Relaxed structures: YRh3B

In YRh3B, every Rh atom was replaced by Ag or Pt. Each began in the structure of YRh3B, and the atoms and the lattice relaxed within its symmetry.

YRh3B (Pm-3m), relaxed in SCAN (GPAW):
{"group": "Pm-3m", "cell": {"a": 4.167}, "sites": [["B", "1b", 0.5, 0.5, 0.5], ["Rh", "3c", 0, 0.5, 0.5], ["Y", "1a", 0, 0, 0]]}

YAg3B (Pm-3m), unstable to distortion according to a learned potential, relaxed in r2SCAN (VASP):
{"group": "Pm-3m", "cell": {"a": 4.465}, "sites": [["Ag", "3c", 0, 0.5, 0.5], ["B", "1b", 0.5, 0.5, 0.5], ["Y", "1a", 0, 0, 0]]}

YAg3B (Pm-3m), unstable to distortion according to a learned potential, relaxed in PBE (Quantum ESPRESSO):
{"group": "Pm-3m", "cell": {"a": 4.492}, "sites": [["Ag", "3c", 0, 0.5, 0.5], ["B", "1b", 0.5, 0.5, 0.5], ["Y", "1a", 0, 0, 0]]}

YAg3B (Pm-3m), unstable to distortion according to a learned potential, relaxed in SCAN (GPAW):
{"group": "Pm-3m", "cell": {"a": 4.439}, "sites": [["Ag", "3c", 0, 0.5, 0.5], ["B", "1b", 0.5, 0.5, 0.5], ["Y", "1a", 0, 0, 0]]}

YAg3B (Pm-3m), unstable to distortion according to a learned potential, relaxed in LDA (SIESTA):
{"group": "Pm-3m", "cell": {"a": 4.387}, "sites": [["Ag", "3c", 0, 0.5, 0.5], ["B", "1b", 0.5, 0.5, 0.5], ["Y", "1a", 0, 0, 0]]}

YPt3B (Pm-3m), unstable to distortion according to a learned potential, relaxed in r2SCAN (VASP):
{"group": "Pm-3m", "cell": {"a": 4.314}, "sites": [["B", "1b", 0.5, 0.5, 0.5], ["Pt", "3c", 0, 0.5, 0.5], ["Y", "1a", 0, 0, 0]]}

YPt3B (Pm-3m), unstable to distortion according to a learned potential, relaxed in PBEsol (VASP):
{"group": "Pm-3m", "cell": {"a": 4.284}, "sites": [["B", "1b", 0.5, 0.5, 0.5], ["Pt", "3c", 0, 0.5, 0.5], ["Y", "1a", 0, 0, 0]]}

YPt3B (Pm-3m), unstable to distortion according to a learned potential, relaxed in PBE (Quantum ESPRESSO):
{"group": "Pm-3m", "cell": {"a": 4.334}, "sites": [["B", "1b", 0.5, 0.5, 0.5], ["Pt", "3c", 0, 0.5, 0.5], ["Y", "1a", 0, 0, 0]]}

YPt3B (Pm-3m), unstable to distortion according to a learned potential, relaxed in SCAN (GPAW):
{"group": "Pm-3m", "cell": {"a": 4.275}, "sites": [["B", "1b", 0.5, 0.5, 0.5], ["Pt", "3c", 0, 0.5, 0.5], ["Y", "1a", 0, 0, 0]]}

YPt3B (Pm-3m), unstable to distortion according to a learned potential, relaxed in LDA (SIESTA):
{"group": "Pm-3m", "cell": {"a": 4.258}, "sites": [["B", "1b", 0.5, 0.5, 0.5], ["Pt", "3c", 0, 0.5, 0.5], ["Y", "1a", 0, 0, 0]]}

YPt3B (Pm-3m), held on the lattice of YRh3B, relaxed in r2SCAN (VASP):
{"group": "Pm-3m", "cell": {"a": 4.179}, "sites": [["B", "1b", 0.5, 0.5, 0.5], ["Pt", "3c", 0, 0.5, 0.5], ["Y", "1a", 0, 0, 0]]}

YPt3B (Pm-3m), held on the lattice of YRh3B, relaxed in PBEsol (VASP):
{"group": "Pm-3m", "cell": {"a": 4.149}, "sites": [["B", "1b", 0.5, 0.5, 0.5], ["Pt", "3c", 0, 0.5, 0.5], ["Y", "1a", 0, 0, 0]]}

YPt3B (Pm-3m), held on the lattice of YRh3B, relaxed in PBE (Quantum ESPRESSO):
{"group": "Pm-3m", "cell": {"a": 4.201}, "sites": [["B", "1b", 0.5, 0.5, 0.5], ["Pt", "3c", 0, 0.5, 0.5], ["Y", "1a", 0, 0, 0]]}

YPt3B (Pm-3m), held on the lattice of YRh3B, relaxed in SCAN (GPAW):
{"group": "Pm-3m", "cell": {"a": 4.167}, "sites": [["B", "1b", 0.5, 0.5, 0.5], ["Pt", "3c", 0, 0.5, 0.5], ["Y", "1a", 0, 0, 0]]}

YPt3B (Pm-3m), held on the lattice of YRh3B, relaxed in LDA (SIESTA):
{"group": "Pm-3m", "cell": {"a": 4.125}, "sites": [["B", "1b", 0.5, 0.5, 0.5], ["Pt", "3c", 0, 0.5, 0.5], ["Y", "1a", 0, 0, 0]]}
